Computed properties of NaLiIn2Te4 (I422)

NaLiIn2Te4 was modelled from NaInTe2 (I4/mcm) by replacing 50% of the Na by Li in an ordered pattern.

Method
Structure relaxed by PBEsol in the program VASP. Also run on that structure: G0W0@PBE (VASP) and r2SCAN (GPAW). Relaxed separately: the machine-learned potential PET-MAD-S 1.6.

Computing times, on virtual CPUs of a shared server
Method | k-points | One run
PBEsol (VASP) | 5×5×5 | not given
r2SCAN (GPAW) | 5×5×5 | 4.5 min on 4 CPUs
G0W0@PBE (VASP) | 2×2×2 | not given
PET-MAD-S 1.6 | n/a | under 1 s on 1 CPU
One run is the wall time to compute the 8-atom cell from scratch, at fixed geometry with those k-points, plus any analysis of its bands, orbitals and charges, which differs between methods.

A machine-learned potential finds that this structure, once disturbed, distorts and gains at least 35 meV per atom. The G0W0@PBE k-mesh misses a band edge, which was reached by a step of 0.12 eV along the PBEsol bands. Spin-orbit coupling is left out of the properties listed below, though the crystal holds Te. In PBEsol, the valence edge lies off the points of symmetry and was only roughly located, which at times puts the hole mass 10% or more off.

Structure
The crystal is tetragonal (I422). Its primitive cell in POSCAR format:
NaLiIn2Te4
1.0
-4.0542 4.0542 3.5381
4.0542 -4.0542 3.5381
4.0542 4.0542 -3.5381
Li Na In Te
1 1 2 4
Direct
0.75 0.75 0
0.25 0.25 0
0.75 0.25 0.5
0.25 0.75 0.5
0.1916 0.6916 0.8831
0.3084 0.1916 0.5
0.6916 0.8084 0.5
0.8084 0.3084 0.1169

In has 4 Te at 2.82 Å.

Properties
Band gap (eV): PBEsol gives 0.45, G0W0@PBE gives 1.13, r2SCAN gives 0.81
Formation energy (eV/atom): PBEsol gives −0.518, PET-MAD-S 1.6 gives −0.696
Volume per atom (Å³): PBEsol gives 29.08, PET-MAD-S 1.6 gives 30.59
Harmonic-mean electron mass (m_e): PBEsol gives 0.203
Harmonic-mean hole mass (m_e): PBEsol gives 0.43

In PBEsol the gap is indirect; the valence edge is mainly Te p; the conduction edge is mainly In s and Te p.

Stability
At 0 K, PBEsol finds it unstable, with imaginary vibration at the zone centre (down to 113i cm⁻¹).